Relaxed structures: Mn3Fe4

In Mn3Fe4, one Fe atom in 20 (site 2 of 2) was replaced by Co, Cu or Ru. All runs used one cell of 35 atoms, in which the atoms and the lattice relaxed.

Mn3Fe4 (R3), spin-polarized, relaxed in r2SCAN:
{"group": "R3", "cell": {"a": 10.577, "c": 2.428}, "sites": [["Fe", "3a", 0, 0, 0.1377], ["Fe", "9b", 0.1434, 0.4291, 0.1443], ["Mn", "9b", 0.0453, 0.8053, 0.8098]]}

Mn3Fe4 (R3), spin-polarized, relaxed in PBEsol:
{"group": "R3", "cell": {"a": 10.425, "c": 2.386}, "sites": [["Fe", "3a", 0, 0, 0.1498], ["Fe", "9b", 0.1431, 0.429, 0.1412], ["Mn", "9b", 0.0459, 0.8064, 0.8089]]}

Mn3Fe4 (R3), spin-polarized, relaxed in r2SCAN+rVV10:
{"group": "R3", "cell": {"a": 10.54, "c": 2.419}, "sites": [["Fe", "3a", 0, 0, 0.1381], ["Fe", "9b", 0.1433, 0.429, 0.1441], ["Mn", "9b", 0.0454, 0.8055, 0.8099]]}

Cu substituting for Fe (site 2 of 2) in Mn3Fe4 (R3), 1 in 20, spin-polarized, relaxed in r2SCAN (doubtful):
{"group": "R3", "cell": {"a": 11.07, "c": 12.747}, "sites": [["Cu", "3a", 0, 0, 0.8439], ["Fe", "3a", 0, 0, 0.0515], ["Fe", "3a", 0, 0, 0.2421], ["Fe", "3a", 0, 0, 0.4391], ["Fe", "3a", 0, 0, 0.6358], ["Fe", "9b", 0.0434, 0.8033, 0.0907], ["Fe", "9b", 0.0439, 0.8028, 0.6845], ["Fe", "9b", 0.0454, 0.8004, 0.8865], ["Fe", "9b", 0.0456, 0.8082, 0.2907], ["Fe", "9b", 0.0471, 0.8042, 0.491], ["Mn", "9b", 0.1402, 0.4297, 0.0306], ["Mn", "9b", 0.1483, 0.4385, 0.6313], ["Mn", "9b", 0.1491, 0.4387, 0.4291], ["Mn", "9b", 0.1494, 0.4395, 0.8348], ["Mn", "9b", 0.1496, 0.4373, 0.2266]]}

Cu substituting for Fe (site 2 of 2) in Mn3Fe4 (R3), 1 in 20, spin-polarized, relaxed in PBEsol (doubtful):
{"group": "R3", "cell": {"a": 10.441, "c": 11.948}, "sites": [["Cu", "3a", 0, 0, 0.8316], ["Fe", "3a", 0, 0, 0.0346], ["Fe", "3a", 0, 0, 0.2317], ["Fe", "3a", 0, 0, 0.4303], ["Fe", "3a", 0, 0, 0.6293], ["Fe", "9b", 0.0447, 0.8083, 0.4961], ["Fe", "9b", 0.0474, 0.8068, 0.8949], ["Fe", "9b", 0.0474, 0.8095, 0.0945], ["Fe", "9b", 0.0484, 0.811, 0.6954], ["Fe", "9b", 0.0497, 0.8105, 0.2949], ["Mn", "9b", 0.1353, 0.4216, 0.4258], ["Mn", "9b", 0.1406, 0.4288, 0.2265], ["Mn", "9b", 0.141, 0.4274, 0.0276], ["Mn", "9b", 0.1414, 0.4282, 0.8308], ["Mn", "9b", 0.1426, 0.4315, 0.6275]]}

Cu substituting for Fe (site 2 of 2) in Mn3Fe4 (R3), 1 in 20, spin-polarized, relaxed in r2SCAN+rVV10 (doubtful):
{"group": "R3", "cell": {"a": 11.099, "c": 12.862}, "sites": [["Cu", "3a", 0, 0, 0.8472], ["Fe", "3a", 0, 0, 0.053], ["Fe", "3a", 0, 0, 0.2482], ["Fe", "3a", 0, 0, 0.4464], ["Fe", "3a", 0, 0, 0.6429], ["Fe", "9b", 0.045, 0.7981, 0.8883], ["Fe", "9b", 0.0455, 0.8051, 0.4853], ["Fe", "9b", 0.0458, 0.8059, 0.086], ["Fe", "9b", 0.0462, 0.8034, 0.6856], ["Fe", "9b", 0.0464, 0.8075, 0.2866], ["Mn", "9b", 0.1483, 0.4382, 0.0309], ["Mn", "9b", 0.1483, 0.4399, 0.2307], ["Mn", "9b", 0.149, 0.4381, 0.8312], ["Mn", "9b", 0.1498, 0.4425, 0.6323], ["Mn", "9b", 0.1523, 0.4424, 0.4306]]}

Ru substituting for Fe (site 2 of 2) in Mn3Fe4 (R3), 1 in 20, spin-polarized, relaxed in r2SCAN (doubtful):
{"group": "R3", "cell": {"a": 11.088, "c": 12.735}, "sites": [["Fe", "3a", 0, 0, 0.0427], ["Fe", "3a", 0, 0, 0.2401], ["Fe", "3a", 0, 0, 0.4398], ["Fe", "3a", 0, 0, 0.642], ["Fe", "9b", 0.0426, 0.7992, 0.8933], ["Fe", "9b", 0.0431, 0.8043, 0.486], ["Fe", "9b", 0.0443, 0.806, 0.0906], ["Fe", "9b", 0.0447, 0.8054, 0.6862], ["Fe", "9b", 0.0484, 0.8059, 0.2916], ["Mn", "9b", 0.1405, 0.43, 0.83], ["Mn", "9b", 0.1455, 0.4336, 0.4293], ["Mn", "9b", 0.1468, 0.4363, 0.2289], ["Mn", "9b", 0.1479, 0.4386, 0.6356], ["Mn", "9b", 0.1519, 0.4377, 0.0261], ["Ru", "3a", 0, 0, 0.8424]]}

Ru substituting for Fe (site 2 of 2) in Mn3Fe4 (R3), 1 in 20, spin-polarized, relaxed in PBEsol:
{"group": "R3", "cell": {"a": 10.451, "c": 11.993}, "sites": [["Fe", "3a", 0, 0, 0.0354], ["Fe", "3a", 0, 0, 0.2313], ["Fe", "3a", 0, 0, 0.4291], ["Fe", "3a", 0, 0, 0.6257], ["Fe", "9b", 0.047, 0.8102, 0.4949], ["Fe", "9b", 0.0475, 0.8092, 0.0957], ["Fe", "9b", 0.0482, 0.8102, 0.6948], ["Fe", "9b", 0.0484, 0.8046, 0.8965], ["Fe", "9b", 0.05, 0.8117, 0.2954], ["Mn", "9b", 0.1369, 0.4235, 0.4266], ["Mn", "9b", 0.1371, 0.426, 0.2275], ["Mn", "9b", 0.1399, 0.4278, 0.8279], ["Mn", "9b", 0.1413, 0.4295, 0.6291], ["Mn", "9b", 0.1425, 0.4268, 0.0274], ["Ru", "3a", 0, 0, 0.8311]]}

Ru substituting for Fe (site 2 of 2) in Mn3Fe4 (R3), 1 in 20, spin-polarized, relaxed in r2SCAN+rVV10 (doubtful):
{"group": "R3", "cell": {"a": 11.142, "c": 12.867}, "sites": [["Fe", "3a", 0, 0, 0.0482], ["Fe", "3a", 0, 0, 0.2481], ["Fe", "3a", 0, 0, 0.4461], ["Fe", "3a", 0, 0, 0.6456], ["Fe", "9b", 0.044, 0.8041, 0.0869], ["Fe", "9b", 0.0442, 0.8041, 0.4866], ["Fe", "9b", 0.0448, 0.8048, 0.6861], ["Fe", "9b", 0.0452, 0.8026, 0.8883], ["Fe", "9b", 0.0478, 0.807, 0.2867], ["Mn", "9b", 0.1458, 0.4354, 0.4305], ["Mn", "9b", 0.1478, 0.4389, 0.6326], ["Mn", "9b", 0.1491, 0.4404, 0.2303], ["Mn", "9b", 0.1496, 0.4406, 0.8319], ["Mn", "9b", 0.1528, 0.44, 0.0309], ["Ru", "3a", 0, 0, 0.8391]]}
